Relaxed structures: Ti2O3

The amount of Hf in Ti2O3 was varied, by putting it in place of one Ti atom (site 2 of 2) in cells of 60, 40 and 20 atoms. In each cell the atoms and the lattice relaxed.

Ti2O3 (Pnma), relaxed in HSE06:
{"group": "Pnma", "cell": {"a": 7.77, "b": 2.819, "c": 8.114}, "sites": [["O", "4c", 0.0592, 0.75, 0.6245], ["O", "4c", 0.1216, 0.25, 0.0529], ["O", "4c", 0.2059, 0.75, 0.3104], ["Ti", "4c", 0.0333, 0.25, 0.8175], ["Ti", "4c", 0.1968, 0.25, 0.4798]]}

Ti2O3 (Pnma), relaxed in r2SCAN50+SOC:
{"group": "Pnma", "cell": {"a": 7.692, "b": 2.802, "c": 8.046}, "sites": [["O", "4c", 0.0598, 0.75, 0.6247], ["O", "4c", 0.1216, 0.25, 0.0534], ["O", "4c", 0.2053, 0.75, 0.3097], ["Ti", "4c", 0.0358, 0.25, 0.8188], ["Ti", "4c", 0.1973, 0.25, 0.4782]]}

Hf substituting for Ti (site 2 of 2) in Ti2O3 (Pnma), 4.17% Hf, relaxed in HSE06:
60
Lattice="-7.8012 0 -0.0185 -0.0192 0 -8.1241 0 -8.5018 0" pbc="T T T"
Hf -2.397 -7.793 -8.064
Ti -2.372 -4.924 -7.948
Ti -2.372 -2.161 -7.948
O -6.859 -7.793 -7.718
O -6.861 -4.951 -7.711
O -6.861 -2.134 -7.711
O -4.394 -7.793 -7.127
O -4.38 -4.951 -7.121
O -4.38 -2.134 -7.121
Ti -0.247 -6.373 -6.614
O -2.314 -6.332 -6.582
O -2.303 -3.542 -6.571
Ti -0.272 -3.542 -6.636
O -2.314 -0.753 -6.582
Ti -0.247 -0.712 -6.614
O -6.203 -6.375 -5.614
Ti -4.17 -6.367 -5.557
O -6.208 -3.542 -5.606
Ti -4.179 -3.542 -5.552
O -6.203 -0.709 -5.614
Ti -4.17 -0.718 -5.557
O -0.468 -7.793 -5.053
O -0.47 -4.959 -5.055
O -0.47 -2.126 -5.055
O -2.955 -7.793 -4.51
O -2.968 -4.955 -4.494
O -2.968 -2.129 -4.494
Ti -6.279 -7.793 -4.245
Ti -6.28 -4.958 -4.236
Ti -6.28 -2.127 -4.236
Ti -1.546 -6.375 -3.891
Ti -1.547 -3.542 -3.899
Ti -1.546 -0.71 -3.891
O -4.863 -6.375 -3.651
O -4.863 -0.71 -3.651
O -4.862 -3.542 -3.643
O -7.349 -6.38 -3.059
O -7.35 -3.542 -3.061
O -7.349 -0.705 -3.059
Ti -3.678 -7.793 -2.635
Ti -3.653 -4.951 -2.594
Ti -3.653 -2.134 -2.594
O -1.648 -7.793 -2.484
O -1.621 -4.958 -2.526
O -1.621 -2.127 -2.526
O -5.504 -7.793 -1.558
O -5.517 -4.952 -1.559
O -5.517 -2.133 -1.559
Ti -7.512 -7.793 -1.508
Ti -7.54 -4.954 -1.498
Ti -7.54 -2.131 -1.498
O -3.474 -6.343 -1.056
O -3.474 -0.742 -1.056
O -3.441 -3.542 -1.018
O -0.913 -6.341 -0.443
O -0.941 -3.542 -0.431
O -0.913 -0.744 -0.443
Ti -5.45 -6.368 -0.183
Ti -5.434 -3.542 -0.177
Ti -5.45 -0.717 -0.183

Hf substituting for Ti (site 2 of 2) in Ti2O3 (Pnma), 4.17% Hf, relaxed in PBEsol:
60
Lattice="-7.8044 0 -0.0167 -0.0175 0 -8.0827 0 -8.4911 0" pbc="T T T"
Hf -2.39 -7.783 -8.032
Ti -2.376 -4.916 -7.929
Ti -2.376 -2.16 -7.929
O -6.874 -7.783 -7.68
O -6.869 -4.943 -7.671
O -6.869 -2.133 -7.671
O -4.38 -7.783 -7.083
O -4.366 -4.945 -7.084
O -4.366 -2.131 -7.084
Ti -0.224 -6.352 -6.564
Ti -0.241 -3.538 -6.584
Ti -0.224 -0.724 -6.564
O -2.3 -6.322 -6.541
O -2.288 -3.538 -6.528
O -2.3 -0.754 -6.541
O -6.192 -6.366 -5.602
O -6.196 -3.538 -5.594
O -6.192 -0.709 -5.602
Ti -4.142 -6.36 -5.542
Ti -4.148 -3.538 -5.539
Ti -4.142 -0.716 -5.542
O -0.459 -7.783 -5.038
O -0.454 -4.951 -5.034
O -0.454 -2.125 -5.034
O -2.96 -7.783 -4.483
O -2.971 -4.95 -4.468
O -2.971 -2.126 -4.468
Ti -6.285 -7.783 -4.215
Ti -6.283 -4.951 -4.202
Ti -6.283 -2.125 -4.202
Ti -1.544 -6.369 -3.88
Ti -1.545 -3.538 -3.889
Ti -1.544 -0.707 -3.88
O -4.862 -6.366 -3.634
O -4.86 -3.538 -3.627
O -4.862 -0.71 -3.634
O -7.366 -6.372 -3.044
O -7.365 -3.538 -3.045
O -7.366 -0.703 -3.044
Ti -3.709 -7.783 -2.604
Ti -3.682 -4.946 -2.565
Ti -3.682 -2.13 -2.565
O -1.632 -4.95 -2.497
O -1.632 -2.125 -2.497
O -1.663 -7.783 -2.444
O -5.517 -7.783 -1.555
O -5.53 -4.947 -1.558
O -5.53 -2.129 -1.558
Ti -7.542 -7.783 -1.519
Ti -7.569 -4.948 -1.508
Ti -7.569 -2.128 -1.508
O -3.489 -6.335 -1.045
O -3.455 -3.538 -1.015
O -3.489 -0.741 -1.045
O -0.907 -6.328 -0.434
O -0.934 -3.538 -0.424
O -0.907 -0.747 -0.434
Ti -5.451 -6.36 -0.16
Ti -5.433 -3.538 -0.158
Ti -5.451 -0.715 -0.16

Hf substituting for Ti (site 2 of 2) in Ti2O3 (Pnma), 4.17% Hf, relaxed in r2SCAN:
60
Lattice="-7.8432 0 -0.0185 -0.0193 0 -8.1419 0 -8.5346 0" pbc="T T T"
Hf -2.407 -7.823 -8.09
Ti -2.39 -4.943 -7.979
Ti -2.39 -2.169 -7.979
O -6.904 -7.823 -7.735
O -6.903 -4.969 -7.727
O -6.903 -2.143 -7.727
O -4.406 -7.823 -7.141
O -4.396 -4.97 -7.136
O -4.396 -2.142 -7.136
O -2.321 -6.359 -6.6
Ti -0.236 -6.39 -6.619
O -2.31 -3.556 -6.586
Ti -0.256 -3.556 -6.64
O -2.321 -0.753 -6.6
Ti -0.236 -0.722 -6.619
O -6.23 -6.4 -5.636
Ti -4.174 -6.392 -5.577
O -6.234 -3.556 -5.627
Ti -4.182 -3.556 -5.572
O -6.23 -0.713 -5.636
Ti -4.174 -0.72 -5.577
O -0.467 -7.823 -5.071
O -0.465 -4.977 -5.071
O -0.465 -2.135 -5.071
O -2.973 -7.823 -4.519
O -2.985 -4.975 -4.504
O -2.985 -2.137 -4.504
Ti -6.317 -7.823 -4.254
Ti -6.317 -4.976 -4.242
Ti -6.317 -2.136 -4.242
Ti -1.551 -6.401 -3.901
Ti -1.552 -3.556 -3.91
Ti -1.551 -0.711 -3.901
O -4.888 -6.399 -3.66
O -4.887 -3.556 -3.652
O -4.888 -0.713 -3.66
O -7.396 -6.405 -3.066
O -7.396 -3.556 -3.067
O -7.396 -0.707 -3.066
Ti -3.717 -7.823 -2.633
Ti -3.69 -4.971 -2.591
Ti -3.69 -2.141 -2.591
O -1.665 -7.823 -2.474
O -1.635 -4.976 -2.524
O -1.635 -2.136 -2.524
O -5.538 -7.823 -1.561
O -5.551 -4.972 -1.562
O -5.551 -2.14 -1.562
Ti -7.567 -7.823 -1.523
Ti -7.596 -4.974 -1.512
Ti -7.596 -2.138 -1.512
O -3.498 -6.37 -1.053
O -3.498 -0.743 -1.053
O -3.467 -3.556 -1.021
O -0.916 -6.367 -0.441
O -0.942 -3.556 -0.43
O -0.916 -0.746 -0.441
Ti -5.476 -6.393 -0.17
Ti -5.459 -3.556 -0.166
Ti -5.476 -0.719 -0.17

Hf substituting for Ti (site 2 of 2) in Ti2O3 (Pnma), 4.17% Hf, relaxed in r2SCAN50+SOC:
60
Lattice="-7.7228 0 -0.0215 -0.0224 0 -8.0528 0 -8.4551 0" pbc="T T T"
Hf -2.381 -7.75 -7.999
Ti -2.345 -4.897 -7.866
Ti -2.345 -2.149 -7.866
O -6.787 -7.75 -7.642
O -6.798 -4.925 -7.643
O -6.798 -2.121 -7.643
O -4.358 -7.75 -7.07
O -4.345 -4.924 -7.056
O -4.345 -2.122 -7.056
Ti -0.262 -6.357 -6.564
Ti -0.306 -3.523 -6.595
Ti -0.262 -0.689 -6.564
O -2.299 -6.311 -6.522
O -2.293 -3.523 -6.508
O -2.299 -0.735 -6.522
O -6.146 -6.342 -5.572
O -6.156 -3.523 -5.566
O -6.146 -0.704 -5.572
Ti -4.149 -6.332 -5.499
Ti -4.162 -3.523 -5.493
Ti -4.149 -0.714 -5.499
O -0.463 -7.75 -5.005
O -0.476 -4.936 -5.011
O -0.476 -2.11 -5.011
O -2.925 -7.75 -4.476
O -2.94 -4.927 -4.461
O -2.94 -2.119 -4.461
Ti -6.208 -7.75 -4.22
Ti -6.217 -4.931 -4.219
Ti -6.217 -2.115 -4.219
Ti -1.537 -3.523 -3.854
Ti -1.537 -6.34 -3.842
Ti -1.537 -0.706 -3.842
O -4.814 -6.339 -3.615
O -4.816 -3.523 -3.607
O -4.814 -0.707 -3.615
O -7.27 -6.345 -3.028
O -7.274 -3.523 -3.032
O -7.27 -0.701 -3.028
Ti -3.621 -7.75 -2.627
Ti -3.599 -4.92 -2.584
Ti -3.599 -2.126 -2.584
O -1.627 -7.75 -2.457
O -1.603 -4.93 -2.498
O -1.603 -2.115 -2.498
O -5.442 -7.75 -1.553
O -5.455 -4.923 -1.552
O -5.455 -2.123 -1.552
Ti -7.414 -7.75 -1.481
Ti -7.443 -4.925 -1.475
Ti -7.443 -2.121 -1.475
O -3.436 -6.31 -1.055
O -3.436 -0.736 -1.055
O -3.405 -3.523 -1.017
O -0.9 -6.315 -0.446
O -0.931 -3.523 -0.44
O -0.9 -0.731 -0.446
Ti -5.398 -6.333 -0.195
Ti -5.386 -3.523 -0.186
Ti -5.398 -0.713 -0.195

Hf substituting for Ti (site 2 of 2) in Ti2O3 (Pnma), 6.25% Hf, relaxed in HSE06:
40
Lattice="0 -5.6811 0 7.8164 0 0.0291 0.0302 2.8405 8.1287" pbc="T T T"
Hf 5.437 -4.971 0.078
Ti 5.471 -2.13 0.226
O 0.968 -4.971 0.427
O 0.968 -2.13 0.433
O 3.435 -4.971 1.023
O 3.448 -2.13 1.027
Ti 7.59 -3.553 1.542
Ti 7.59 -0.708 1.542
O 5.521 -3.523 1.576
O 5.521 -0.737 1.576
O 1.623 -3.553 2.536
O 1.623 -0.708 2.536
Ti 3.658 -3.547 2.595
Ti 3.658 -0.714 2.595
O 7.371 -2.13 3.114
O 7.371 0.71 3.106
O 4.87 0.71 3.647
O 4.873 -2.13 3.655
Ti 1.543 -2.13 3.902
Ti 1.551 0.71 3.911
Ti 6.29 -3.551 4.267
Ti 6.29 -0.71 4.267
O 2.967 -3.551 4.498
O 2.967 -0.71 4.498
O 0.478 -3.547 5.092
O 0.478 -0.714 5.092
Ti 4.155 -2.13 5.52
Ti 4.18 0.71 5.545
O 6.211 0.71 5.63
O 6.189 -2.13 5.673
Ti 0.322 -2.13 6.642
O 2.332 -2.13 6.592
O 2.312 0.71 6.585
Ti 0.296 0.71 6.651
O 4.364 -0.681 7.097
O 4.364 2.102 7.097
O 6.937 -0.684 7.713
O 6.937 2.104 7.713
Ti 2.387 -0.704 7.968
Ti 2.387 2.124 7.968

Hf substituting for Ti (site 2 of 2) in Ti2O3 (Pnma), 6.25% Hf, relaxed in PBEsol:
40
Lattice="0 -5.6761 0 7.818 0 0.0258 0.027 2.838 8.0835" pbc="T T T"
Hf 5.443 -4.967 0.067
Ti 5.465 -2.129 0.192
O 0.953 -4.967 0.422
O 0.96 -2.129 0.432
O 3.45 -4.967 1.022
O 3.464 -2.129 1.019
Ti 7.615 -3.535 1.547
Ti 7.615 -0.722 1.547
O 5.537 -3.517 1.572
O 5.537 -0.74 1.572
O 1.636 -3.55 2.502
O 1.636 -0.707 2.502
Ti 3.688 -3.543 2.564
Ti 3.688 -0.714 2.564
O 7.388 -2.129 3.087
O 7.38 0.71 3.072
O 4.871 -2.129 3.636
O 4.866 0.71 3.625
Ti 1.543 -2.129 3.891
Ti 1.546 0.71 3.895
Ti 6.292 -3.55 4.232
Ti 6.292 -0.707 4.232
O 2.967 -3.548 4.47
O 2.967 -0.709 4.47
O 0.462 -3.545 5.059
O 0.462 -0.712 5.059
Ti 4.125 -2.129 5.505
Ti 4.148 0.71 5.528
O 6.2 0.71 5.615
O 6.177 -2.129 5.663
O 2.317 -2.129 6.548
O 2.298 0.71 6.543
Ti 0.291 -2.129 6.583
Ti 0.267 0.71 6.594
O 4.349 -0.68 7.06
O 4.349 2.099 7.06
O 6.942 -0.68 7.675
O 6.942 2.099 7.675
Ti 2.386 -0.704 7.944
Ti 2.386 2.123 7.944

Hf substituting for Ti (site 2 of 2) in Ti2O3 (Pnma), 6.25% Hf, relaxed in r2SCAN:
40
Lattice="0 -5.7032 0 7.8572 0 0.0281 0.0293 2.8516 8.146" pbc="T T T"
Hf 5.466 -4.99 0.071
Ti 5.492 -2.139 0.212
O 0.965 -4.99 0.428
O 0.968 -2.139 0.437
O 3.464 -4.99 1.026
O 3.474 -2.139 1.029
Ti 7.644 -3.557 1.554
O 5.557 -3.539 1.576
O 5.557 -0.738 1.576
Ti 7.644 -0.72 1.554
O 1.638 -3.567 2.533
O 1.638 -0.71 2.533
Ti 3.695 -3.561 2.592
Ti 3.695 -0.716 2.592
O 7.418 -2.139 3.114
O 7.413 0.713 3.103
O 4.897 -2.139 3.662
O 4.893 0.713 3.654
Ti 1.548 -2.139 3.915
Ti 1.554 0.713 3.922
Ti 6.327 -3.566 4.271
Ti 6.327 -0.712 4.271
O 2.983 -3.565 4.507
O 2.983 -0.712 4.507
O 0.472 -3.561 5.102
O 0.472 -0.716 5.102
Ti 4.158 -2.139 5.539
Ti 4.183 0.713 5.565
O 6.238 0.713 5.649
O 6.214 -2.139 5.696
Ti 0.307 -2.139 6.643
O 2.337 -2.139 6.606
O 2.318 0.713 6.6
Ti 0.279 0.713 6.655
O 4.381 -0.686 7.117
O 4.381 2.112 7.117
O 6.973 -0.688 7.732
O 6.973 2.114 7.732
Ti 2.402 -0.707 7.997
Ti 2.402 2.133 7.997

Hf substituting for Ti (site 2 of 2) in Ti2O3 (Pnma), 6.25% Hf, relaxed in r2SCAN50+SOC:
40
Lattice="0 -5.6417 0 7.7396 0 0.033 0.0342 2.8209 8.0662" pbc="T T T"
Hf 5.375 -4.937 0.078
Ti 5.428 -2.116 0.242
O 0.966 -4.936 0.43
O 0.957 -2.116 0.429
O 3.394 -4.937 1.012
O 3.411 -2.116 1.026
Ti 7.499 -3.546 1.526
Ti 7.499 -0.685 1.526
O 5.463 -3.516 1.574
O 5.463 -0.715 1.574
O 1.606 -3.529 2.514
O 1.606 -0.702 2.514
Ti 3.604 -3.522 2.584
Ti 3.604 -0.709 2.584
O 7.291 -2.116 3.099
O 7.3 0.705 3.096
O 4.827 -2.116 3.624
O 4.825 0.705 3.625
Ti 1.531 -2.116 3.858
Ti 1.545 0.705 3.873
Ti 6.226 -3.524 4.25
Ti 6.226 -0.707 4.25
O 2.941 -3.525 4.467
O 2.941 -0.706 4.467
O 0.481 -3.521 5.06
O 0.481 -0.71 5.06
Ti 4.135 -2.116 5.467
Ti 4.161 0.705 5.496
O 6.131 -2.116 5.636
O 6.155 0.705 5.599
O 2.316 -2.116 6.535
O 2.297 0.705 6.525
Ti 0.345 -2.116 6.607
Ti 0.317 0.705 6.612
O 4.326 -0.681 7.036
O 4.326 2.092 7.036
O 6.875 -0.69 7.651
O 6.875 2.1 7.651
Ti 2.364 -0.698 7.895
Ti 2.364 2.108 7.895

Hf substituting for Ti (site 2 of 2) in Ti2O3 (Pnma), 12.5% Hf, relaxed in HSE06:
20
Lattice="0 -2.8601 0 -7.8598 0 -0.0562 -0.0583 0 -8.1399" pbc="T T T"
Hf -2.433 -2.145 -8.071
O -6.935 -2.145 -7.769
O -4.466 -2.145 -7.165
O -2.381 -0.715 -6.59
Ti -0.261 -0.715 -6.596
O -6.268 -0.715 -5.647
Ti -4.229 -0.715 -5.583
O -0.492 -2.145 -5.029
O -3.005 -2.145 -4.519
Ti -6.351 -2.145 -4.283
Ti -1.579 -0.715 -3.886
O -4.924 -0.715 -3.687
O -7.418 -0.715 -3.083
Ti -3.725 -2.145 -2.663
O -1.688 -2.145 -2.492
O -5.554 -2.145 -1.592
Ti -7.557 -2.145 -1.542
O -3.525 -0.715 -1.094
O -0.882 -0.715 -0.465
Ti -5.507 -0.715 -0.205

Hf substituting for Ti (site 2 of 2) in Ti2O3 (Pnma), 12.5% Hf, relaxed in PBEsol:
20
Lattice="0 -2.8591 0 -7.8601 0 -0.0511 -0.0534 0 -8.0866" pbc="T T T"
Hf -2.424 -2.144 -8.038
O -6.945 -2.144 -7.709
O -4.444 -2.144 -7.109
O -2.354 -0.715 -6.544
Ti -0.234 -0.715 -6.538
O -6.254 -0.715 -5.631
Ti -4.195 -0.715 -5.559
O -0.476 -2.144 -5.013
O -3.004 -2.144 -4.487
Ti -6.35 -2.144 -4.244
Ti -1.576 -0.715 -3.865
O -4.923 -0.715 -3.662
O -7.434 -0.715 -3.067
Ti -3.756 -2.144 -2.627
O -1.698 -2.144 -2.445
O -5.567 -2.144 -1.58
Ti -7.584 -2.144 -1.55
O -3.541 -0.715 -1.082
O -0.87 -0.715 -0.451
Ti -5.505 -0.715 -0.177

Hf substituting for Ti (site 2 of 2) in Ti2O3 (Pnma), 12.5% Hf, relaxed in r2SCAN:
20
Lattice="0 -2.8719 0 -7.8982 0 -0.0539 -0.0561 0 -8.1521" pbc="T T T"
Hf -2.442 -2.154 -8.094
O -6.975 -2.154 -7.774
O -4.474 -2.154 -7.172
O -2.381 -0.718 -6.607
Ti -0.245 -0.718 -6.597
O -6.292 -0.718 -5.665
Ti -4.229 -0.718 -5.599
O -0.486 -2.154 -5.048
O -3.019 -2.154 -4.526
Ti -6.384 -2.154 -4.285
Ti -1.582 -0.718 -3.892
O -4.947 -0.718 -3.691
O -7.463 -0.718 -3.089
Ti -3.762 -2.154 -2.658
O -1.701 -2.154 -2.48
Ti -7.611 -2.154 -1.555
O -5.588 -2.154 -1.592
O -3.547 -0.718 -1.087
O -0.886 -0.718 -0.459
Ti -5.53 -0.718 -0.191

Hf substituting for Ti (site 2 of 2) in Ti2O3 (Pnma), 12.5% Hf, relaxed in r2SCAN50+SOC:
20
Lattice="0 -2.8382 0 -7.7845 0 -0.0595 -0.0615 0 -8.0852" pbc="T T T"
Hf -2.414 -2.129 -8.008
O -6.864 -2.129 -7.723
O -4.433 -2.129 -7.121
Ti -0.277 -0.71 -6.562
O -2.376 -0.71 -6.541
O -6.214 -0.71 -5.611
Ti -4.211 -0.71 -5.541
O -0.496 -2.129 -4.977
O -2.978 -2.129 -4.491
Ti -6.288 -2.129 -4.266
Ti -1.57 -0.71 -3.85
O -4.875 -0.71 -3.663
O -7.342 -0.71 -3.057
Ti -3.671 -2.129 -2.657
O -1.672 -2.129 -2.474
O -5.495 -2.129 -1.598
Ti -7.465 -2.129 -1.521
O -3.485 -0.71 -1.091
O -0.878 -0.71 -0.471
Ti -5.457 -0.71 -0.224
